Relaxed structures: ScInGa2Al2N6

Biaxial strain was applied to ScInGa2Al2N6 in the (100) plane. Positive strain is tensile. Indices refer to the conventional cell of the ordered crystal (Cm). The atoms and the rest of the lattice relaxed, so that the only stress is the imposed one.

ScInGa2Al2N6 (Cm), -0.5% biaxial strain in the (100) plane, relaxed in r2SCAN (VASP):
{"group": "Cm", "cell": {"a": 11.977, "b": 3.254, "c": 7.732, "beta": 104.44}, "sites": [["Al", "2a", 0.1133, 0.5, 0.7233], ["Al", "2a", 0.3914, 0.5, 0.7733], ["Ga", "2a", 0.0522, 0.5, 0.1064], ["Ga", "2a", 0.221, 0, 0.458], ["In", "2a", 0.2726, 0, 0.0488], ["N", "2a", 0.1012, 0, 0.5926], ["N", "2a", 0.1422, 0, 0.1957], ["N", "2a", 0.2623, 0.5, 0.8739], ["N", "2a", 0.3157, 0.5, 0.5238], ["N", "2a", 0.4336, 0, 0.2319], ["N", "2a", 0.4854, 0, 0.8408], ["Sc", "2a", 0.4491, 0.5, 0.3915]]}

ScInGa2Al2N6 (Cm), -0.5% biaxial strain in the (100) plane, relaxed in PBEsol (VASP):
{"group": "Cm", "cell": {"a": 11.967, "b": 3.25, "c": 7.714, "beta": 104.53}, "sites": [["Al", "2a", 0.1132, 0.5, 0.7231], ["Al", "2a", 0.3919, 0.5, 0.7736], ["Ga", "2a", 0.0524, 0.5, 0.1067], ["Ga", "2a", 0.2207, 0, 0.4573], ["In", "2a", 0.2728, 0, 0.0496], ["N", "2a", 0.1006, 0, 0.591], ["N", "2a", 0.1422, 0, 0.1954], ["N", "2a", 0.2626, 0.5, 0.8747], ["N", "2a", 0.3153, 0.5, 0.5227], ["N", "2a", 0.4342, 0, 0.2328], ["N", "2a", 0.4858, 0, 0.8416], ["Sc", "2a", 0.4484, 0.5, 0.3915]]}

ScInGa2Al2N6 (Cm), +0.5% biaxial strain in the (100) plane, relaxed in r2SCAN (VASP):
{"group": "Cm", "cell": {"a": 11.893, "b": 3.287, "c": 7.81, "beta": 104.77}, "sites": [["Al", "2a", 0.1131, 0.5, 0.7225], ["Al", "2a", 0.3918, 0.5, 0.7733], ["Ga", "2a", 0.0524, 0.5, 0.1069], ["Ga", "2a", 0.2209, 0, 0.4577], ["In", "2a", 0.2722, 0, 0.0468], ["N", "2a", 0.101, 0, 0.5929], ["N", "2a", 0.1424, 0, 0.1955], ["N", "2a", 0.2628, 0.5, 0.8749], ["N", "2a", 0.3156, 0.5, 0.5248], ["N", "2a", 0.4339, 0, 0.2331], ["N", "2a", 0.4857, 0, 0.8414], ["Sc", "2a", 0.4483, 0.5, 0.3902]]}

ScInGa2Al2N6 (Cm), +0.5% biaxial strain in the (100) plane, relaxed in PBEsol (VASP):
{"group": "Cm", "cell": {"a": 11.88, "b": 3.282, "c": 7.791, "beta": 104.87}, "sites": [["Al", "2a", 0.113, 0.5, 0.7222], ["Al", "2a", 0.3923, 0.5, 0.7735], ["Ga", "2a", 0.0525, 0.5, 0.1072], ["Ga", "2a", 0.2206, 0, 0.4571], ["In", "2a", 0.2724, 0, 0.0475], ["N", "2a", 0.1004, 0, 0.5914], ["N", "2a", 0.1424, 0, 0.1953], ["N", "2a", 0.2632, 0.5, 0.8757], ["N", "2a", 0.3151, 0.5, 0.5237], ["N", "2a", 0.4343, 0, 0.2341], ["N", "2a", 0.4862, 0, 0.8422], ["Sc", "2a", 0.4476, 0.5, 0.3901]]}

ScInGa2Al2N6 (Cm), +1% biaxial strain in the (100) plane, relaxed in r2SCAN (VASP):
{"group": "Cm", "cell": {"a": 11.853, "b": 3.303, "c": 7.848, "beta": 104.96}, "sites": [["Al", "2a", 0.113, 0.5, 0.7221], ["Al", "2a", 0.3919, 0.5, 0.7733], ["Ga", "2a", 0.0525, 0.5, 0.1072], ["Ga", "2a", 0.2209, 0, 0.4576], ["In", "2a", 0.2721, 0, 0.0457], ["N", "2a", 0.1008, 0, 0.5931], ["N", "2a", 0.1426, 0, 0.1954], ["N", "2a", 0.263, 0.5, 0.8754], ["N", "2a", 0.3155, 0.5, 0.5252], ["N", "2a", 0.434, 0, 0.2337], ["N", "2a", 0.4858, 0, 0.8416], ["Sc", "2a", 0.4478, 0.5, 0.3895]]}

ScInGa2Al2N6 (Cm), +1% biaxial strain in the (100) plane, relaxed in PBEsol (VASP):
{"group": "Cm", "cell": {"a": 11.838, "b": 3.299, "c": 7.83, "beta": 105.06}, "sites": [["Al", "2a", 0.1129, 0.5, 0.7218], ["Al", "2a", 0.3925, 0.5, 0.7735], ["Ga", "2a", 0.0526, 0.5, 0.1075], ["Ga", "2a", 0.2206, 0, 0.457], ["In", "2a", 0.2722, 0, 0.0465], ["N", "2a", 0.1003, 0, 0.5916], ["N", "2a", 0.1426, 0, 0.1952], ["N", "2a", 0.2634, 0.5, 0.8763], ["N", "2a", 0.315, 0.5, 0.5242], ["N", "2a", 0.4345, 0, 0.2347], ["N", "2a", 0.4863, 0, 0.8424], ["Sc", "2a", 0.4471, 0.5, 0.3894]]}

ScInGa2Al2N6 (Cm), +1% biaxial strain in the (100) plane, other dimensions held, relaxed in r2SCAN (VASP):
{"group": "Cm", "cell": {"a": 11.942, "b": 3.303, "c": 7.848, "beta": 104.75}, "sites": [["Al", "2a", 0.1131, 0.5, 0.7226], ["Al", "2a", 0.3915, 0.5, 0.7732], ["Ga", "2a", 0.0524, 0.5, 0.1071], ["Ga", "2a", 0.2209, 0, 0.4577], ["In", "2a", 0.2725, 0, 0.0467], ["N", "2a", 0.101, 0, 0.5928], ["N", "2a", 0.1425, 0, 0.1952], ["N", "2a", 0.2626, 0.5, 0.8751], ["N", "2a", 0.3157, 0.5, 0.5249], ["N", "2a", 0.4339, 0, 0.2334], ["N", "2a", 0.4856, 0, 0.8413], ["Sc", "2a", 0.4483, 0.5, 0.3901]]}

ScInGa2Al2N6 (Cm), +1% biaxial strain in the (100) plane, other dimensions held, relaxed in PBEsol (VASP):
{"group": "Cm", "cell": {"a": 11.93, "b": 3.299, "c": 7.83, "beta": 104.84}, "sites": [["Al", "2a", 0.113, 0.5, 0.7223], ["Al", "2a", 0.3921, 0.5, 0.7735], ["Ga", "2a", 0.0525, 0.5, 0.1074], ["Ga", "2a", 0.2207, 0, 0.4571], ["In", "2a", 0.2726, 0, 0.0474], ["N", "2a", 0.1004, 0, 0.5913], ["N", "2a", 0.1425, 0, 0.195], ["N", "2a", 0.263, 0.5, 0.8759], ["N", "2a", 0.3152, 0.5, 0.5238], ["N", "2a", 0.4344, 0, 0.2343], ["N", "2a", 0.486, 0, 0.8422], ["Sc", "2a", 0.4476, 0.5, 0.39]]}
